Relaxed structures: Cs2PbSnCl6

Shear strain was applied to Cs2PbSnCl6 between [110] and [001]. The strain is the decrease of the right angle between them, in hundredths of a radian. Only the atoms relaxed in the strained cells.

Cs2PbSnCl6 (P4/mmm), unstable to distortion according to a learned potential, relaxed in PBEsol (VASP):
{"group": "P4/mmm", "cell": {"a": 5.577, "c": 11.143}, "sites": [["Cl", "2e", 0, 0.5, 0.5], ["Cl", "2f", 0, 0.5, 0], ["Cl", "2h", 0.5, 0.5, 0.2466], ["Cs", "2g", 0, 0, 0.246], ["Pb", "1d", 0.5, 0.5, 0.5], ["Sn", "1c", 0.5, 0.5, 0]]}

Cs2PbSnCl6 (P4/mmm), +1.8% shear strain between [110] and [001], relaxed in PBEsol (VASP):
{"group": "C2/m", "cell": {"a": 7.887, "b": 7.887, "c": 11.144, "beta": 91.03}, "sites": [["Cl", "4e", 0.25, 0.25, 0], ["Cl", "4f", 0.25, 0.25, 0.5], ["Cl", "4i", 0.0003, 0.5, 0.2466], ["Cs", "4i", 0.0002, 0, 0.246], ["Pb", "2d", 0, 0.5, 0.5], ["Sn", "2b", 0, 0.5, 0]]}

Cs2PbSnCl6 (P4/mmm), +3.6% shear strain between [110] and [001], relaxed in PBEsol (VASP):
{"group": "C2/m", "cell": {"a": 7.888, "b": 7.887, "c": 11.145, "beta": 92.06}, "sites": [["Cl", "4e", 0.25, 0.25, 0], ["Cl", "4f", 0.25, 0.25, 0.5], ["Cl", "4i", 0.0007, 0.5, 0.2466], ["Cs", "4i", 0.0004, 0, 0.246], ["Pb", "2d", 0, 0.5, 0.5], ["Sn", "2b", 0, 0.5, 0]]}

Cs2PbSnCl6 (P4/mmm), +5.4% shear strain between [110] and [001], relaxed in PBEsol (VASP):
{"group": "C2/m", "cell": {"a": 7.89, "b": 7.887, "c": 11.148, "beta": 93.09}, "sites": [["Cl", "4e", 0.25, 0.25, 0], ["Cl", "4f", 0.25, 0.25, 0.5], ["Cl", "4i", 0.001, 0.5, 0.2466], ["Cs", "4i", 0.0006, 0, 0.246], ["Pb", "2d", 0, 0.5, 0.5], ["Sn", "2b", 0, 0.5, 0]]}
